Relaxed structures: Na2CoAlO4

One point defect at a time was put into Na2CoAlO4: O vacancy (next to 2 Al and 1 Co); Co vacancy. The perfect cell has 32 atoms. Its lattice was held, and the atoms relaxed.

A neutral O vacancy (next to 2 Al and 1 Co) in Na2CoAlO4 (C2/m), 32-atom cell, relaxed in PBEsol (Quantum ESPRESSO):
31
Lattice="4.1535 -1.4406 -5.262 -0.8145 4.3217 -5.2624 4.968 5.7622 0.0004" pbc="T T T"
O 6.633 7.199 -9.558
O 4.028 2.885 -9.437
Na 5.044 4.291 -7.977
Na 7.451 5.784 -7.85
Na 5.001 7.214 -7.915
Na 2.444 2.865 -7.846
O 3.355 1.437 -6.261
O 5.759 2.89 -6.257
O 5.757 5.749 -6.262
O 3.352 7.206 -6.274
O 5.806 8.652 -6.249
Co 1.673 1.444 -5.267
Co 1.798 4.323 -5.339
Co 6.619 4.321 -5.278
Al 4.171 -0.044 -5.237
Al 4.176 2.794 -5.202
Al 4.179 5.849 -5.205
Al 4.171 8.69 -5.234
O 2.479 0.003 -4.295
O 2.547 2.877 -4.302
O 4.918 4.322 -4.315
O 2.553 5.768 -4.308
O 4.976 1.416 -4.223
O 4.973 7.227 -4.231
Na 0.854 2.898 -2.679
Na 3.284 1.432 -2.591
Na 3.292 4.317 -2.599
Na 5.823 5.767 -2.644
O 1.658 1.436 -0.99
O 4.145 5.762 -1.02
Co 2.488 2.877 -0.008

A neutral Co vacancy in Na2CoAlO4 (C2/m), 32-atom cell, spin-polarized, relaxed in PBEsol (Quantum ESPRESSO):
{"group": "P-1", "cell": {"a": 6.857, "b": 6.858, "c": 7.608, "alpha": 66.44, "beta": 76.33, "gamma": 67.39}, "sites": [["Al", "2i", 0.1254, 0.3773, 0.3684], ["Al", "2i", 0.3706, 0.133, 0.1223], ["Co", "1f", 0.5, 0, 0.5], ["Co", "2i", 0.2443, 0.2534, 0.7554], ["Na", "2i", 0.0607, 0.9316, 0.6945], ["Na", "2i", 0.1838, 0.7916, 0.06], ["Na", "2i", 0.3208, 0.6888, 0.425], ["Na", "2i", 0.4152, 0.5608, 0.819], ["O", "2i", 0.0037, 0.6878, 0.3594], ["O", "2i", 0.1419, 0.5558, 0.7078], ["O", "2i", 0.143, 0.1555, 0.0072], ["O", "2i", 0.2457, 0.0586, 0.3924], ["O", "2i", 0.2831, 0.4194, 0.1309], ["O", "2i", 0.3709, 0.9477, 0.7576], ["O", "2i", 0.3771, 0.3022, 0.4939], ["O", "2i", 0.499, 0.8125, 0.1384]]}
